Crystal record: Hf2ZrSe4Te2 (P3m1)

The starting structure is that of HfSe2 (P-3m1), with 1/3 of the Se replaced by Te and 1/3 of the Hf replaced by Zr in one ordered arrangement.

r2SCAN+D3(BJ): meta-GGA DFT (VASP), gave the structure
rev-vdW-DF2: plane-wave DFT (VASP), relaxed for itself

Computing times, on virtual CPUs of a shared Intel Xeon server
Method | k-points | One run
r2SCAN+D3(BJ) (VASP) | 10×10×2 | not given
r2SCAN+D3(BJ) (GPAW) | 10×10×2 | 8.9 min on 8 CPUs
rev-vdW-DF2 (VASP) | 10×10×2 | not given
r2SCAN (VASP) | 10×10×2 | not given
One run is the wall time to compute the 9-atom cell from scratch, at fixed geometry with those k-points, plus any analysis of its bands, orbitals and charges, which differs between methods.

The density of states is a broadened average over interpolated bands, and can be 20% or more from the value at the Fermi level itself. The k-mesh alone can make changes of about 3% in the density of states, so its trend here is hardly resolved.

{"space_group": "P3m1 (No. 156)", "abc_angstrom": [3.815, 3.815, 19.204], "angles": [90, 90, 120], "sites": [["Se", "1c", 0.6667, 0.3333, 0.7542], ["Se", "1b", 0.3333, 0.6667, 0.9138], ["Se", "1b", 0.3333, 0.6667, 0.5921], ["Se", "1c", 0.6667, 0.3333, 0.0725], ["Zr", "1a", 0, 0, 0.6733], ["Te", "1c", 0.6667, 0.3333, 0.428], ["Te", "1b", 0.3333, 0.6667, 0.2393], ["Hf", "1a", 0, 0, 0.9929], ["Hf", "1a", 0, 0, 0.3337]]}

Method | Formation energy (eV/atom) | Volume per atom (Å³) | Density of states at E_F (states/eV per atom)
r2SCAN+D3(BJ) | −1.365 | 26.90 | 0.17
rev-vdW-DF2 | −1.172 | 26.45 | 0.22

It has no band gap in r2SCAN+D3(BJ), and the states at the Fermi level are mainly Hf d and Zr d.